Relaxed structures from a DFT study of P on N's site in BN (P63/mmc)

They can include metastable forms and reference structures, such as a clean host or a free molecule. Learned potentials proposed many of the starting structures, and made any amorphous part.

A periodic cell (B48N47P, charge +2), relaxed in DD-RSH-CAM:
96
Lattice="3.7508 -6.4965 6.5286 -7.5016 0 6.5286 -5.001 -8.662 0" pbc="T T T"
B -3.744 -9.411 1.638
N -6.256 -7.941 1.626
N -3.748 -7.941 1.643
B -5.002 -7.209 1.551
B -2.473 -7.209 1.624
N -5.002 -5.764 1.562
N -2.5 -5.775 1.616
B -1.239 -5.051 1.631
B -3.734 -5.037 1.583
N -3.749 -3.608 1.61
N -1.248 -3.611 1.638
B -2.497 -2.89 1.626
B 0.005 -2.9 1.644
N -2.499 -1.446 1.636
N 0.001 -1.444 1.641
B -1.254 -0.747 1.625
P -4.993 -7.241 3.832
B -5.006 -5.515 4.518
B -6.475 -8.068 4.566
B -3.522 -8.075 4.576
B -4.998 -10.133 4.842
N -6.285 -9.432 4.828
N -3.707 -9.444 4.815
N -7.572 -7.222 4.789
N -2.428 -7.227 4.802
B -7.529 -5.759 4.794
B -2.477 -5.766 4.819
N -6.284 -4.991 4.76
N -3.729 -5.003 4.789
B -3.742 -12.28 4.948
N -4.998 -11.556 4.929
B -2.453 -10.152 4.939
B -1.186 -7.957 4.932
B -8.811 -7.948 4.946
B 0.01 -5.779 4.941
N -1.246 -5.054 4.918
B -6.275 -3.553 4.925
N -2.485 -11.574 4.97
B -7.537 -10.131 4.978
N -8.77 -9.386 4.989
N -1.226 -9.397 4.951
N 0.029 -7.218 4.957
N 1.25 -5.053 4.958
B -3.75 -3.57 4.959
B -1.251 -3.611 4.953
N -5.009 -2.871 4.972
N -2.502 -2.89 5.008
B -5.019 -1.434 4.991
B -3.777 -13.705 8.142
N -3.752 -12.271 8.137
B -2.518 -11.531 8.107
N -2.502 -10.103 8.13
B -1.25 -9.38 8.139
N -6.252 -12.272 8.178
B -7.504 -11.552 8.185
B -5.012 -11.544 8.159
N -10.001 -10.108 8.184
N -7.503 -10.107 8.18
N -5.002 -10.105 8.155
B -8.747 -9.388 8.178
B -6.253 -9.382 8.172
B -3.755 -9.378 8.15
N -8.75 -7.941 8.168
N -6.25 -7.941 8.166
N -3.751 -7.94 8.159
N -1.249 -7.941 8.159
B -7.493 -7.219 8.168
B -5 -7.218 8.176
B -2.503 -7.218 8.167
B -0.003 -7.221 8.161
N -7.5 -5.776 8.166
N -5.001 -5.776 8.18
N -2.502 -5.777 8.174
N -0.003 -5.775 8.164
B -6.246 -5.057 8.181
B -3.751 -5.055 8.184
B -1.259 -5.052 8.173
N -6.251 -3.612 8.183
N -3.751 -3.612 8.188
B -4.998 -2.896 8.186
N -5.006 -11.545 11.429
B -7.517 -14.439 11.518
N -8.757 -13.719 11.546
N -6.278 -13.713 11.507
B -8.739 -12.283 11.508
B -6.258 -12.272 11.47
N -7.496 -11.554 11.489
B -7.482 -10.115 11.479
B -5.003 -10.096 11.459
N -6.244 -9.384 11.474
N -3.765 -9.36 11.486
B -6.233 -7.942 11.484
B -3.759 -7.924 11.498
N -4.999 -7.21 11.496
N -2.51 -7.213 11.517
B -5.006 -5.774 11.503

A periodic cell (B48N47P), relaxed in DD-RSH-CAM:
96
Lattice="3.7508 -6.4965 6.5286 -7.5016 0 6.5286 -5.001 -8.662 0" pbc="T T T"
B -3.75 -9.384 1.605
N -6.252 -7.94 1.576
N -3.751 -7.94 1.593
B -5.001 -7.218 1.581
B -2.5 -7.219 1.625
N -5.001 -5.775 1.589
N -2.499 -5.776 1.609
B -3.75 -5.054 1.596
B -1.248 -5.054 1.638
N -3.751 -3.61 1.595
N -1.249 -3.611 1.602
B -2.5 -2.888 1.587
B 0.001 -2.888 1.618
N -2.502 -1.444 1.58
N 0.001 -1.444 1.591
B -1.25 -0.721 1.578
B -7.522 -10.121 4.722
N -6.278 -9.422 4.735
B -3.744 -3.579 4.734
N -2.499 -2.884 4.732
N -4.998 -11.552 4.806
N -2.483 -11.573 4.848
B -4.995 -10.114 4.779
B -2.465 -10.144 4.799
N -8.767 -9.383 4.765
N -3.706 -9.436 4.771
N -1.227 -9.394 4.836
B -8.798 -7.94 4.769
B -1.198 -7.948 4.815
N -7.565 -7.218 4.756
N -2.43 -7.223 4.784
B -7.515 -5.764 4.803
B -2.489 -5.769 4.797
N -1.243 -5.051 4.821
N -6.282 -4.992 4.77
N -3.731 -5.005 4.754
B -6.274 -3.563 4.788
B -1.248 -3.609 4.785
N -5.006 -2.871 4.779
B -5.011 -1.436 4.812
B -3.746 -12.272 4.855
B -6.4 -8.018 4.936
N 0.028 -7.215 4.88
B 0.008 -5.773 4.872
B -5.008 -5.604 4.948
N 1.251 -5.047 4.905
B -3.593 -8.029 4.955
P -4.999 -7.221 5.761
B -3.752 -13.714 8.121
N -3.753 -12.27 8.14
B -2.501 -11.549 8.148
B -0.001 -7.218 8.136
N -0.003 -5.774 8.132
N -6.252 -12.271 8.171
B -7.502 -11.549 8.198
B -5.002 -11.547 8.18
N -10.001 -10.106 8.16
N -7.502 -10.106 8.217
N -5.001 -10.104 8.25
N -2.5 -10.106 8.191
B -8.751 -9.384 8.197
B -1.25 -9.384 8.167
N -8.751 -7.941 8.204
N -1.251 -7.94 8.183
N -7.499 -5.776 8.246
N -2.503 -5.776 8.246
B -1.252 -5.053 8.176
N -6.251 -3.61 8.203
N -3.751 -3.609 8.219
B -5 -2.887 8.197
B -6.252 -9.383 8.299
B -3.748 -9.383 8.288
B -7.501 -7.221 8.294
B -2.5 -7.22 8.283
B -6.249 -5.052 8.294
B -3.752 -5.052 8.298
N -6.258 -7.945 8.41
N -3.743 -7.945 8.402
B -5 -7.219 8.389
N -5.001 -5.767 8.41
B -7.516 -14.435 11.419
N -6.277 -13.712 11.369
B -8.74 -12.283 11.42
B -6.256 -12.271 11.393
N -7.497 -11.551 11.42
N -5.007 -11.544 11.377
B -7.487 -10.11 11.413
B -5.002 -10.1 11.409
N -6.244 -9.381 11.44
N -3.765 -9.358 11.395
B -6.235 -7.938 11.441
B -3.754 -7.923 11.43
N -2.503 -7.211 11.415
N -8.757 -13.718 11.452
N -4.997 -7.209 11.469
B -5.005 -5.771 11.454

A periodic cell (B48N47P, charge -1, net moment 1 μB), relaxed in DD-RSH-CAM:
96
Lattice="3.7508 -6.4965 6.5286 -7.5016 0 6.5286 -5.001 -8.662 0" pbc="T T T"
B -3.752 -9.382 1.608
N -6.254 -7.94 1.576
N -3.753 -7.941 1.59
B -5.002 -7.219 1.594
B -2.502 -7.221 1.629
N -4.999 -5.776 1.588
N -2.497 -5.777 1.603
B -3.748 -5.057 1.598
B -1.242 -5.059 1.628
N -3.746 -3.612 1.598
N -1.247 -3.612 1.6
B -2.497 -2.89 1.591
B 0.001 -2.885 1.62
N -2.499 -1.445 1.585
N -0.001 -1.441 1.589
B -1.25 -0.72 1.582
N -2.496 -2.887 4.747
B -3.745 -12.275 4.849
N -4.994 -11.557 4.812
N -2.488 -11.564 4.844
B -7.507 -10.116 4.751
B -4.996 -10.114 4.809
B -2.482 -10.128 4.813
N -8.757 -9.38 4.787
N -6.265 -9.414 4.779
N -3.724 -9.425 4.81
N -1.236 -9.388 4.843
B -8.78 -7.933 4.791
B -1.217 -7.939 4.823
N -7.548 -7.21 4.797
N -2.449 -7.215 4.817
B -7.515 -5.764 4.829
B -2.488 -5.77 4.82
N -6.279 -5.01 4.81
N -3.728 -5.019 4.793
N -1.238 -5.047 4.822
B -6.267 -3.582 4.803
B -3.744 -3.592 4.759
B -1.244 -3.609 4.793
N -5.004 -2.874 4.797
B -5.002 -1.436 4.82
N 0.022 -7.214 4.865
B 0.007 -5.772 4.861
N 1.252 -5.051 4.889
B -6.359 -7.996 5.02
B -3.635 -8.004 5.035
B -5.003 -5.646 5.031
P -5.002 -7.218 5.986
B -3.753 -13.714 8.122
N -3.752 -12.27 8.134
B -5.002 -7.219 8.111
B 0.001 -7.22 8.142
N -0.002 -5.775 8.132
N -6.253 -12.271 8.165
B -2.498 -11.551 8.153
B -7.504 -11.548 8.201
B -5.002 -11.543 8.17
N -10.005 -10.104 8.164
N -7.507 -10.109 8.226
N -5.001 -10.102 8.23
N -2.493 -10.112 8.202
B -8.754 -9.384 8.204
B -1.246 -9.387 8.177
N -8.759 -7.943 8.212
N -1.242 -7.944 8.195
N -7.497 -5.778 8.223
N -2.504 -5.777 8.226
B -1.257 -5.055 8.166
N -6.253 -3.601 8.208
N -3.751 -3.602 8.225
B -5.001 -2.884 8.202
B -6.259 -9.377 8.289
B -3.741 -9.378 8.279
B -7.5 -7.23 8.284
B -2.501 -7.23 8.274
B -6.24 -5.048 8.28
B -3.762 -5.049 8.286
N -6.274 -7.954 8.383
N -3.726 -7.954 8.374
N -5.001 -5.748 8.38
B -7.509 -14.436 11.405
N -8.752 -13.717 11.432
N -6.27 -13.708 11.368
B -8.746 -12.279 11.407
B -6.256 -12.265 11.389
N -7.502 -11.548 11.411
N -5.012 -11.538 11.377
B -7.495 -10.105 11.404
B -5.004 -10.097 11.397
N -6.249 -9.379 11.423
N -3.76 -9.365 11.384
B -6.237 -7.935 11.411
B -3.755 -7.927 11.402
N -4.997 -7.208 11.446
N -2.501 -7.213 11.402
B -5.002 -5.771 11.424

A periodic cell (B48N47P, charge -2), relaxed in DD-RSH-CAM:
96
Lattice="3.7508 -6.4965 6.5286 -7.5016 0 6.5286 -5.001 -8.662 0" pbc="T T T"
B -3.752 -9.38 1.602
N -6.256 -7.94 1.572
N -3.751 -7.941 1.581
B -5.002 -7.219 1.62
B -2.503 -7.222 1.624
N -4.998 -5.776 1.58
N -2.497 -5.777 1.594
B -3.749 -5.057 1.595
B -1.241 -5.06 1.624
N -3.746 -3.612 1.592
N -1.247 -3.611 1.593
B -2.497 -2.89 1.586
B 0.002 -2.884 1.615
N -2.498 -1.445 1.58
N -0.001 -1.441 1.58
B -1.25 -0.717 1.581
N -6.238 -9.416 4.745
B -3.736 -12.284 4.848
N -4.98 -11.569 4.805
N -2.482 -11.568 4.845
B -7.477 -10.116 4.751
B -4.984 -10.12 4.779
B -2.49 -10.122 4.81
N -8.738 -9.388 4.795
N -3.726 -9.423 4.778
N -1.235 -9.389 4.848
B -8.743 -7.936 4.787
B -1.229 -7.936 4.821
N -7.519 -7.211 4.76
N -2.456 -7.215 4.786
B -7.5 -5.773 4.795
B -2.478 -5.779 4.792
N -1.222 -5.056 4.815
N -6.266 -5.034 4.774
N -3.715 -5.043 4.76
B -6.25 -3.611 4.799
B -3.728 -3.62 4.76
B -1.228 -3.619 4.791
N -4.987 -2.89 4.804
N -2.479 -2.897 4.752
B -4.981 -1.451 4.829
N 0.025 -7.219 4.868
B 0.019 -5.779 4.861
N 1.27 -5.062 4.893
B -6.264 -7.959 4.959
B -3.705 -7.966 4.981
B -4.991 -5.745 4.972
P -4.989 -7.221 6.087
B -3.753 -13.713 8.121
N -3.751 -12.269 8.126
B -5.003 -7.22 8.072
B 0 -7.221 8.143
N -0.003 -5.776 8.129
N -6.252 -12.27 8.163
B -2.495 -11.551 8.152
B -7.505 -11.547 8.2
B -5.001 -11.54 8.168
N -10.005 -10.104 8.154
N -7.508 -10.111 8.228
N -5.001 -10.101 8.237
N -2.492 -10.113 8.203
B -8.754 -9.384 8.199
B -1.247 -9.386 8.177
N -8.762 -7.945 8.209
N -1.241 -7.944 8.202
N -7.497 -5.778 8.227
N -2.505 -5.776 8.236
B -1.26 -5.056 8.167
N -6.254 -3.598 8.206
N -3.751 -3.601 8.226
B -5.002 -2.884 8.197
B -6.262 -9.373 8.299
B -3.738 -9.374 8.292
B -7.499 -7.234 8.292
B -2.504 -7.234 8.29
B -6.237 -5.048 8.288
B -3.767 -5.049 8.296
N -6.282 -7.958 8.414
N -3.72 -7.957 8.411
N -5.002 -5.739 8.407
B -7.49 -14.443 11.41
N -8.737 -13.722 11.434
N -6.249 -13.716 11.37
B -8.738 -12.281 11.41
B -6.244 -12.272 11.387
N -7.493 -11.552 11.412
N -5.006 -11.545 11.368
B -7.494 -10.106 11.407
B -4.995 -10.106 11.395
N -6.242 -9.386 11.426
N -3.747 -9.38 11.386
B -6.234 -7.942 11.41
B -3.738 -7.941 11.401
N -4.985 -7.223 11.447
N -2.483 -7.223 11.408
B -4.985 -5.784 11.425

A periodic cell (B48N47P, charge +1, net moment 1 μB), relaxed in DD-RSH-CAM:
96
Lattice="3.7508 -6.4965 6.5286 -7.5016 0 6.5286 -5.001 -8.662 0" pbc="T T T"
B -3.751 -9.383 1.611
N -6.252 -7.94 1.595
N -3.751 -7.94 1.61
B -5.001 -7.219 1.596
B -2.503 -7.218 1.625
N -5.001 -5.776 1.605
N -2.501 -5.775 1.617
B -3.752 -5.054 1.604
B -1.253 -5.051 1.629
N -3.751 -3.61 1.603
N -1.25 -3.61 1.607
B -2.501 -2.887 1.595
B -0.001 -2.886 1.617
N -2.5 -1.444 1.592
N 0 -1.444 1.604
B -1.25 -0.721 1.593
N -2.501 -2.886 4.749
B -3.74 -12.278 4.845
N -4.994 -11.553 4.83
N -2.483 -11.571 4.833
B -7.532 -10.127 4.76
B -2.455 -10.149 4.82
N -8.769 -9.382 4.774
N -6.284 -9.427 4.846
N -1.223 -9.395 4.828
B -1.188 -7.952 4.828
B -8.807 -7.942 4.8
N 0.032 -7.218 4.843
N -1.243 -5.049 4.838
B -6.273 -3.555 4.813
B -3.747 -3.567 4.77
B -1.248 -3.606 4.805
N -5.008 -2.864 4.784
B -5.017 -1.428 4.795
B -4.996 -10.124 4.864
N -3.704 -9.44 4.873
N -7.567 -7.219 4.877
N -2.43 -7.228 4.881
B -7.524 -5.759 4.895
B -2.478 -5.767 4.877
B 0.01 -5.776 4.852
N 1.25 -5.051 4.864
N -6.28 -4.99 4.888
N -3.724 -4.998 4.864
B -3.55 -8.057 5.076
B -6.447 -8.048 5.068
B -5.002 -5.543 5.084
P -5.001 -7.216 5.782
B -3.75 -13.715 8.129
N -3.751 -12.271 8.143
B -2.499 -11.552 8.147
B 0.003 -7.218 8.135
N 0 -5.775 8.133
N -6.251 -12.272 8.153
B -7.5 -11.55 8.171
B -5 -11.553 8.161
N -10.002 -10.106 8.157
N -7.501 -10.107 8.184
N -5.001 -10.105 8.2
N -2.5 -10.107 8.173
B -8.753 -9.385 8.176
B -6.253 -9.392 8.231
B -3.747 -9.392 8.225
B -1.248 -9.385 8.155
N -8.753 -7.941 8.185
N -1.25 -7.941 8.162
B -7.51 -7.217 8.233
B -2.491 -7.217 8.219
N -7.501 -5.775 8.204
N -2.501 -5.776 8.194
B -1.247 -5.052 8.156
B -6.256 -5.046 8.233
B -3.745 -5.047 8.232
N -6.252 -3.608 8.18
N -3.75 -3.609 8.184
B -5.001 -2.886 8.174
N -6.256 -7.943 8.285
N -3.746 -7.943 8.276
B -5.001 -7.217 8.303
N -5.001 -5.769 8.29
B -7.518 -14.435 11.374
N -8.755 -13.717 11.397
N -6.278 -13.711 11.352
B -8.74 -12.284 11.383
B -6.256 -12.271 11.38
N -7.495 -11.553 11.386
N -5.006 -11.541 11.39
B -7.483 -10.114 11.381
B -5.001 -10.094 11.386
N -6.243 -9.382 11.391
N -3.762 -9.356 11.362
B -6.231 -7.94 11.389
B -3.759 -7.921 11.378
N -4.998 -7.205 11.393
N -2.511 -7.209 11.363
B -5.003 -5.767 11.399
